Relaxed structures: LiSrBO3

In LiSrBO3, one Sr atom in 4 was replaced by K, Ca or La. All runs used one cell of 24 atoms, in which the atoms and the lattice relaxed.

LiSrBO3 (P21/c), relaxed in r2SCAN:
{"group": "P2_1/c", "cell": {"a": 6.476, "b": 6.701, "c": 7.679, "beta": 122.61}, "sites": [["B", "4e", 0.2358, 0.1352, 0.9255], ["Li", "4e", 0.0915, 0.0916, 0.1937], ["O", "4e", 0.058, 0.1126, 0.7168], ["O", "4e", 0.2575, 0.5097, 0.562], ["O", "4e", 0.385, 0.1996, 0.4924], ["Sr", "4e", 0.3347, 0.6238, 0.1351]]}

LiSrBO3 (P21/c), relaxed in PBEsol:
{"group": "P2_1/c", "cell": {"a": 6.501, "b": 6.643, "c": 7.725, "beta": 123.32}, "sites": [["B", "4e", 0.2388, 0.1311, 0.9265], ["Li", "4e", 0.0914, 0.0946, 0.1927], ["O", "4e", 0.0626, 0.1056, 0.7159], ["O", "4e", 0.2569, 0.5119, 0.5645], ["O", "4e", 0.3897, 0.202, 0.4942], ["Sr", "4e", 0.3359, 0.6211, 0.1322]]}

K substituting for Sr in LiSrBO3 (P21/c), 1 in 4, spin-polarized, relaxed in r2SCAN:
24
Lattice="6.4888 0.0237 0.0923 0.022 6.7819 0.0248 2.3661 0.0315 6.5301" pbc="T T T"
O 4.068 2.141 0.192
O 1.467 0.071 0.395
B 4.666 0.981 0.591
Sr 1.652 2.537 0.895
O 6.017 4.21 1.469
Li 6.368 6.259 1.451
O 4.913 0.788 1.928
Li 4.694 2.822 2.107
Sr 2.874 5.939 2.423
B 6.303 4.381 2.822
O 3.033 3.468 2.891
O 7.025 5.465 3.225
O 2.036 1.344 3.284
O 5.839 3.46 3.719
B 2.649 2.464 3.758
K 5.901 0.894 4.298
Li 4.218 4.008 4.592
O 3.584 5.828 4.83
O 2.906 2.611 5.115
Li 2.491 0.627 5.21
Sr 7.321 4.338 5.677
B 4.127 5.83 6.096
O 7.456 6.802 6.296
O 4.916 4.776 6.504

K substituting for Sr in LiSrBO3 (P21/c), 1 in 4, spin-polarized, relaxed in PBEsol:
24
Lattice="6.5866 0.0517 0.0148 0.0519 6.6854 0.0112 2.3243 0.0286 6.5086" pbc="T T T"
O 4.105 2.094 0.127
O 1.443 0.107 0.419
B 4.709 0.925 0.521
Sr 1.718 2.544 0.845
Li 6.464 6.154 1.342
O 6.151 4.08 1.395
O 4.89 0.698 1.869
Li 4.746 2.747 2.054
Sr 2.876 5.896 2.417
O 3.108 3.447 2.833
B 6.4 4.289 2.753
O 7.163 5.357 3.14
O 1.99 1.381 3.25
B 2.644 2.487 3.717
O 5.863 3.429 3.677
K 5.999 0.865 4.179
Li 4.245 4.005 4.52
O 3.706 5.861 4.753
O 2.864 2.657 5.083
Li 2.458 0.66 5.205
Sr 7.324 4.251 5.633
B 4.168 5.814 6.05
O 7.566 6.689 6.171
O 4.954 4.752 6.464

Ca substituting for Sr in LiSrBO3 (P21/c), 1 in 4, relaxed in r2SCAN:
24
Lattice="6.482 -0.0516 -0.0344 -0.0513 6.5922 0.0183 2.2399 0.0004 6.4272" pbc="T T T"
O 3.869 1.912 0.041
O 1.36 0.043 0.392
B 4.62 0.838 0.431
Sr 1.553 2.478 0.859
Li 6.212 5.919 1.243
O 5.911 3.955 1.398
O 4.942 0.666 1.781
Li 4.56 2.605 1.988
Sr 2.72 5.792 2.365
O 2.948 3.358 2.81
B 6.17 4.099 2.751
O 6.831 5.221 3.198
O 1.759 1.323 3.268
O 5.742 3.11 3.619
B 2.455 2.43 3.701
Ca 6.05 0.727 3.987
Li 4.132 3.887 4.465
O 3.924 5.974 4.577
O 2.687 2.613 5.051
Li 2.47 0.622 5.182
Sr 7.059 4.05 5.575
B 4.085 5.744 5.937
O 7.249 6.51 5.95
O 4.737 4.614 6.366

Ca substituting for Sr in LiSrBO3 (P21/c), 1 in 4, relaxed in PBEsol:
24
Lattice="6.477 -0.051 -0.0595 -0.051 6.553 0.02 2.2132 0.002 6.4021" pbc="T T T"
O 3.854 1.903 0.024
O 1.356 0.056 0.393
B 4.602 0.819 0.412
Sr 1.562 2.476 0.839
Li 6.207 5.875 1.215
O 5.929 3.904 1.364
O 4.908 0.631 1.767
Li 4.546 2.58 1.966
Sr 2.697 5.769 2.361
B 6.169 4.059 2.724
O 2.938 3.351 2.78
O 1.729 1.321 3.243
O 6.828 5.188 3.174
O 5.721 3.08 3.6
B 2.427 2.431 3.677
Ca 6.033 0.714 3.945
Li 4.116 3.876 4.432
O 3.917 5.96 4.546
O 2.649 2.624 5.033
Li 2.441 0.629 5.161
Sr 7.024 4.019 5.543
B 4.071 5.725 5.91
O 7.22 6.465 5.898
O 4.727 4.594 6.343

La substituting for Sr in LiSrBO3 (P21/c), 1 in 4, spin-polarized, relaxed in r2SCAN:
24
Lattice="6.5935 0.0169 0.0582 0.0166 6.6373 0.0006 2.3698 0.0067 6.4588" pbc="T T T"
O 4.064 1.988 0.073
O 1.431 0.105 0.414
B 4.753 0.884 0.516
Sr 1.65 2.525 0.866
Li 6.442 6.016 1.221
O 6.044 4.06 1.475
O 4.977 0.712 1.875
Li 4.663 2.715 2.004
Sr 2.828 5.831 2.353
O 3.042 3.369 2.826
B 6.312 4.202 2.819
O 1.826 1.357 3.32
O 7.018 5.303 3.27
B 2.592 2.432 3.73
O 5.875 3.235 3.704
La 6.069 0.768 4.188
Li 4.237 3.988 4.562
O 3.959 5.936 4.578
O 2.914 2.579 5.068
Li 2.658 0.602 5.262
Sr 7.312 4.163 5.662
B 4.465 5.898 5.931
O 7.659 6.609 6.091
O 4.969 4.657 6.402

La substituting for Sr in LiSrBO3 (P21/c), 1 in 4, spin-polarized, relaxed in PBEsol:
24
Lattice="6.5758 0.0157 0.0319 0.0153 6.606 -0.0004 2.338 0.0054 6.424" pbc="T T T"
O 4.034 1.974 0.039
O 1.432 0.114 0.416
B 4.72 0.861 0.485
Sr 1.642 2.516 0.85
Li 6.425 5.982 1.193
O 6.035 4.023 1.437
O 4.942 0.686 1.85
Li 4.638 2.69 1.977
Sr 2.815 5.814 2.34
O 3.022 3.364 2.794
B 6.291 4.17 2.786
O 6.994 5.278 3.243
O 1.797 1.348 3.291
B 2.557 2.433 3.704
O 5.845 3.202 3.674
La 6.054 0.759 4.135
Li 4.209 3.973 4.526
O 3.963 5.934 4.54
O 2.858 2.592 5.049
Li 2.631 0.609 5.228
Sr 7.256 4.133 5.62
B 4.437 5.875 5.9
O 7.616 6.564 6.018
O 4.936 4.63 6.368
